Relaxed structures: PtO2

One point defect at a time was put into PtO2: O vacancy; Pt vacancy; H interstitial. The perfect cell has 24 atoms. Its lattice was held, and the atoms relaxed.

A neutral O vacancy in PtO2 (Pnnm), 24-atom cell, relaxed in r2SCAN (VASP):
23
Lattice="-4.5118 4.5467 0 -4.5118 -4.5467 0 4.5118 0 6.3146" pbc="T T T"
O -6.157 -1.156 0
O -1.642 -1.204 0
Pt -4.505 -0.006 0
Pt -8.96 0.056 0
O -2.889 1.192 0
Pt -2.27 -2.303 1.505
O -3.881 -1.104 1.559
O -5.16 1.072 1.556
O -0.626 1.091 1.59
Pt -2.256 2.275 1.589
O -3.857 3.485 1.578
O -2.909 -3.349 3.141
Pt -4.511 -0.01 3.149
O -1.624 -1.187 3.163
Pt 0.001 -0.01 3.166
O -2.909 1.197 3.174
O -1.624 3.36 3.152
O -0.626 -3.456 4.724
Pt -2.256 -2.271 4.725
O -3.857 -1.062 4.737
O 0.631 -1.104 4.755
O -0.648 1.072 4.758
Pt -2.27 2.244 4.81

A neutral O vacancy in PtO2 (Pnnm), 24-atom cell, relaxed in PBEsol (VASP):
23
Lattice="-4.4616 4.5476 0 -4.4616 -4.5476 0 4.4616 0 6.3003" pbc="T T T"
O -1.645 -1.206 0
O -6.104 -1.148 0
Pt -4.453 -0.009 0
Pt -8.853 0.06 0
O -2.836 1.18 0
Pt -2.246 -2.309 1.499
O -5.087 1.079 1.549
O -3.853 -1.116 1.555
O -0.601 1.099 1.587
Pt -2.228 2.277 1.585
O -3.829 3.479 1.572
O -2.861 -3.356 3.133
Pt -4.459 -0.011 3.139
O -1.624 3.378 3.137
O -1.624 -1.17 3.163
Pt 0.002 -0.011 3.161
O -2.861 1.192 3.167
O -0.601 -3.449 4.713
Pt -2.228 -2.271 4.715
O -3.829 -1.068 4.729
O 0.609 -1.116 4.745
O -0.625 1.079 4.751
Pt -2.246 2.239 4.801

A neutral Pt vacancy in PtO2 (Pnnm), 24-atom cell, spin-polarized, relaxed in r2SCAN (VASP):
{"group": "C2/m", "cell": {"a": 9.024, "b": 12.629, "c": 6.405, "beta": 134.78}, "sites": [["O", "4i", 0.1894, 0, 0.7301], ["O", "4i", 0.1918, 0.5, 0.7109], ["O", "8j", 0.022, 0.1238, 0.2173], ["O", "8j", 0.0362, 0.3746, 0.2272], ["O", "8j", 0.1904, 0.2541, 0.7228], ["Pt", "2b", 0, 0.5, 0], ["Pt", "4g", 0, 0.2444, 0], ["Pt", "4h", 0, 0.1288, 0.5], ["Pt", "4h", 0, 0.381, 0.5]]}

A neutral Pt vacancy in PtO2 (Pnnm), 24-atom cell, spin-polarized, relaxed in PBEsol (VASP) (doubtful):
{"group": "C2/m", "cell": {"a": 8.923, "b": 12.601, "c": 6.371, "beta": 134.45}, "sites": [["O", "4i", 0.1888, 0, 0.7257], ["O", "4i", 0.1925, 0.5, 0.7069], ["O", "8j", 0.0164, 0.1235, 0.2106], ["O", "8j", 0.0328, 0.3749, 0.2237], ["O", "8j", 0.1906, 0.2537, 0.7172], ["Pt", "2b", 0, 0.5, 0], ["Pt", "4g", 0, 0.2447, 0], ["Pt", "4h", 0, 0.1288, 0.5], ["Pt", "4h", 0, 0.3809, 0.5]]}

A neutral H interstitial in PtO2 (Pnnm), 24-atom cell, relaxed in r2SCAN (VASP):
25
Lattice="-4.5118 4.5467 0 -4.5118 -4.5467 0 4.5118 0 6.3146" pbc="T T T"
O -1.661 -1.222 0.001
O -7.437 1.142 0.006
Pt -4.538 4.493 0.001
Pt -2.364 -2.271 1.579
O -3.936 -1.099 1.579
O -0.62 1.036 1.579
O -5.168 1.145 1.579
H -4.579 2.005 1.579
Pt -2.212 2.218 1.579
O -3.903 3.334 1.579
O -2.925 -3.405 3.151
O -1.661 -1.222 3.156
Pt -0.026 -0.054 3.156
Pt -4.521 -0.034 3.187
O -2.907 1.161 3.164
O -1.623 3.32 3.168
Pt -2.277 -2.314 4.733
O -3.906 -1.137 4.734
O 0.606 -1.137 4.738
O -0.653 1.048 4.711
Pt -2.277 2.232 4.739
O -0.653 -3.498 4.761
O -1.623 -1.227 6.304
Pt -0.009 -0.034 6.285
O 1.604 1.161 6.308

A neutral H interstitial in PtO2 (Pnnm), 24-atom cell, relaxed in PBEsol (VASP):
25
Lattice="-4.4616 4.5476 0 -4.4616 -4.5476 0 4.4616 0 6.3003" pbc="T T T"
O -7.335 1.125 0.002
Pt -2.34 -2.28 1.575
O -3.922 -1.116 1.575
O -0.587 1.039 1.575
O -5.097 1.157 1.575
H -4.506 2.102 1.575
Pt -2.179 2.21 1.575
O -3.877 3.31 1.575
O -2.874 -3.423 3.148
O -1.67 -1.213 3.152
Pt -0.029 -0.061 3.155
Pt -4.473 -0.029 3.171
O -2.843 1.135 3.155
O -1.631 3.335 3.157
O -0.621 -3.484 4.746
Pt -2.253 -2.317 4.724
O -3.887 -1.154 4.718
O 0.574 -1.154 4.733
O -0.621 1.063 4.705
Pt -2.253 2.23 4.726
O -1.631 -1.212 6.293
O 2.792 -1.213 6.298
Pt -0.012 -0.029 6.279
O 1.618 1.135 6.295
Pt -0.029 4.486 6.296
